Crystal record: Nb2P3 (C2/m)

This crystal was modelled from W2P3 (C2/m) by replacing W by Nb.

Structure relaxed by r2SCAN in our DFT code. Relaxed separately: the hybrid HSE06 (our DFT code), PBEsol (our DFT code) and the machine-learned potential PET-OMat-S.

Computing times, on virtual CPUs of a shared AMD EPYC server
Method | k-points | One run
r2SCAN (our DFT code) | 11×11×11 | 2.7 min on 2 CPUs
r2SCAN (VASP) | 11×11×11 | not given
PBEsol (our DFT code) | 11×11×11 | 88 s on 2 CPUs
HSE06 (our DFT code) | 10×10×10 | 1.9 min on 16 CPUs
PET-OMat-S | n/a | under 1 s on 1 CPU
One run is the wall time to compute the 10-atom cell from scratch, at fixed geometry with those k-points, plus any analysis of its bands, orbitals and charges, which differs between methods.

The formation energy's elemental references include orthorhombic P. HSE06 tends to make a metal's bands too wide and its moments too large, so a GGA is often nearer to measurement. The density of states is a broadened average over interpolated bands, and can be 20% or more from the value at the Fermi level itself.

{"space_group": "C2/m (No. 12)", "abc_angstrom": [13.351, 3.366, 9.649], "angles": [90, 124.92, 90], "sites": [["P", "4i", 0.1015, 0, 0.81], ["P", "4i", 0.3546, 0, 0.4506], ["P", "4i", 0.5926, 0, 0.1209], ["Nb", "4i", 0.135, 0, 0.3505], ["Nb", "4i", 0.2403, 0, 0.1303]]}

Formation energy (eV/atom): r2SCAN gives −0.682, HSE06 gives −0.697, PBEsol gives −0.670, PET-OMat-S gives −0.584
Volume per atom (Å³): r2SCAN gives 17.78, HSE06 gives 17.19, PBEsol gives 16.90, PET-OMat-S gives 18.01
Bulk modulus (GPa): PET-OMat-S gives 97
Density of states at E_F (states/eV per atom): r2SCAN gives 0.53, HSE06 gives 0.36, PBEsol gives 0.44

It has no band gap in r2SCAN, and the states at the Fermi level are mainly Nb d. It has none in HSE06 either.

At 0 K, PET-OMat-S finds no imaginary vibration in a supercell of 80 atoms.